Relaxed structures: MgZn2O3

In MgZn2O3, every O atom was replaced by S or Se. Each began in the structure of MgZn2O3, and the atoms and the lattice relaxed within its symmetry.

MgZn2O3 (I-4m2), relaxed in PBE+D4 (CP2K):
{"group": "I-4m2", "cell": {"a": 3.274, "c": 13.63}, "sites": [["Mg", "2b", 0, 0, 0.5], ["O", "2c", 0, 0.5, 0.25], ["O", "4f", 0, 0.5, 0.5822], ["Zn", "4e", 0, 0, 0.1664]]}

MgZn2S3 (I-4m2), relaxed in PBE+D4 (CP2K):
{"group": "I-4m2", "cell": {"a": 3.873, "c": 16.48}, "sites": [["Mg", "2b", 0, 0, 0.5], ["S", "2c", 0, 0.5, 0.25], ["S", "4f", 0, 0.5, 0.5898], ["Zn", "4e", 0, 0, 0.17]]}

MgZn2Se3 (I-4m2), relaxed in PBE+D4 (CP2K):
{"group": "I-4m2", "cell": {"a": 4.08, "c": 17.382}, "sites": [["Mg", "2b", 0, 0, 0.5], ["Se", "2c", 0, 0.5, 0.25], ["Se", "4f", 0, 0.5, 0.5893], ["Zn", "4e", 0, 0, 0.1698]]}
